Relaxed structures: PdGe

Films of PdGe with (010) faces were cut to different thicknesses. Each has the bulk's composition, and bare surfaces. The in-plane lattice was held at the bulk's, and all atoms relaxed.

The (010) surface of PdGe (Pnma), 3.6 Å film, relaxed in PBE (GPAW):
8
Lattice="6.3299 0 0 0 5.8358 0 0 0 14.7908" pbc="T T F"
Ge 3.165 1.459 6.048
Ge 0 4.377 6.048
Pd 1.582 0 7.395
Pd 4.747 0 7.395
Pd 1.583 2.918 7.395
Pd 4.747 2.918 7.395
Ge 0 1.459 8.743
Ge 3.165 4.377 8.743

The (010) surface of PdGe (Pnma), 5.4 Å film, relaxed in PBE (GPAW):
12
Lattice="6.3299 0 0 0 5.8358 0 0 0 16.5815" pbc="T T F"
Ge 2.801 1.066 6.59
Ge 0.363 3.984 6.59
Pd 5.105 0.062 6.68
Pd 4.39 2.98 6.68
Ge 5.888 1.813 8.291
Pd 1.936 2.873 8.291
Ge 3.607 4.731 8.291
Pd 1.229 5.791 8.291
Pd 5.105 0.062 9.901
Pd 4.39 2.98 9.901
Ge 2.801 1.066 9.991
Ge 0.363 3.984 9.991

The (010) surface of PdGe (Pnma), 7.2 Å film, relaxed in PBE (GPAW):
16
Lattice="6.3299 0 0 0 5.8358 0 0 0 18.3723" pbc="T T F"
Ge 2.775 1.039 6.572
Ge 0.39 3.957 6.572
Pd 5.104 0.032 6.695
Pd 4.391 2.95 6.695
Ge 5.877 1.799 8.289
Pd 1.939 2.86 8.278
Ge 3.618 4.717 8.289
Pd 1.226 5.778 8.278
Pd 5.104 0.058 10.094
Ge 2.712 1.119 10.083
Pd 4.391 2.976 10.094
Ge 0.453 4.037 10.083
Pd 1.939 2.886 11.677
Pd 1.226 5.804 11.677
Ge 5.94 1.879 11.8
Ge 3.555 4.797 11.8
